Computed properties of Li4ReN3 (Cc)

Li4ReN3 was derived from Na4ReN3 (Cc) by replacing Na by Li.

Method
We optimised the atoms and lattice with plane-wave HSE06 in our DFT code, keeping the symmetry. We then ran r2SCAN+SOC (our DFT code) on the result. For comparison we relaxed it with r2SCAN (our DFT code) and the machine-learned potential PET-OMAD-S.

Computing times, on virtual CPUs of a shared Intel Xeon server
Method | k-points | One run
HSE06 (our DFT code) | 3×3×2 | 3 min on 1 CPU
r2SCAN (our DFT code) | 5×5×3 | 3.2 min on 1 CPU
SCAN+rVV10 (VASP) | 5×5×3 | not given
r2SCAN+SOC (our DFT code) | 5×5×3 | 7.6 min on 1 CPU
HSE06+BSE (VASP) | 5×5×3 | not given
PET-OMAD-S | n/a | under 1 s on 1 CPU
One run is the wall time to compute the 16-atom cell from scratch, at fixed geometry with those k-points, plus any analysis of its bands, orbitals and charges, which differs between methods. Semilocal runs correct the energies, forces and stresses of HSE06 (our DFT code) for a coarse k-mesh, and a single run's time leaves them out. The time of a method with +BSE in its name includes its semilocal bands and screening, but not the run whose gap it borrows.

The HSE06 k-mesh is coarse, which can put its gap about 0.05 eV off.

Structure
{"space_group": "Cc (No. 9)", "abc_angstrom": [9.807, 5.353, 7.648], "angles": [90, 112.62, 90], "sites": [["N", "4a", 0.4287, 0.014, 0.5832], ["N", "4a", 0.2711, 0.5046, 0.3252], ["N", "4a", 0.0569, 0.041, 0.7679], ["Li", "4a", 0.4828, 0.3508, 0.4919], ["Li", "4a", 0.431, 0.2353, 0.8125], ["Li", "4a", 0.3197, 0.3404, 0.1022], ["Li", "4a", 0.2267, 0.1671, 0.4275], ["Re", "4a", 0.094, 0.6531, 0.2097]]}

Re has 3 N at 1.77 to 1.80 Å.

Properties
Property | Method and value
Band gap (eV) | HSE06 gives 2.96, r2SCAN gives 2.14, r2SCAN+SOC gives 2.16
Formation energy (eV/atom) | HSE06 gives −0.569, r2SCAN gives −0.670, PET-OMAD-S gives −0.596
Volume per atom (Å³) | HSE06 gives 11.58, r2SCAN gives 11.62, PET-OMAD-S gives 11.38
Bulk modulus (GPa) | PET-OMAD-S gives 60
Harmonic-mean electron mass (m_e) | r2SCAN gives 4.118
Harmonic-mean hole mass (m_e) | r2SCAN gives 1.94
Shear modulus (GPa) | PET-OMAD-S gives 38

In HSE06 the gap is indirect. Excitons were added by the Bethe-Salpeter equation (HSE06+BSE, in VASP), on r2SCAN bands moved rigidly to the gap of HSE06. In tests, such excitons' binding energies lay 10 to 90% above those of published calculations. The ions are held still. In a polar crystal their screening weakens the real binding, at times severalfold if it is well under 1 eV. In HSE06+BSE, the lowest direct exciton's binding energy is 1.18 eV. The binding energy counts from the smallest direct gap, and that exciton is dark or weak.

Stability
At 0 K, HSE06 finds no imaginary vibration at the zone centre.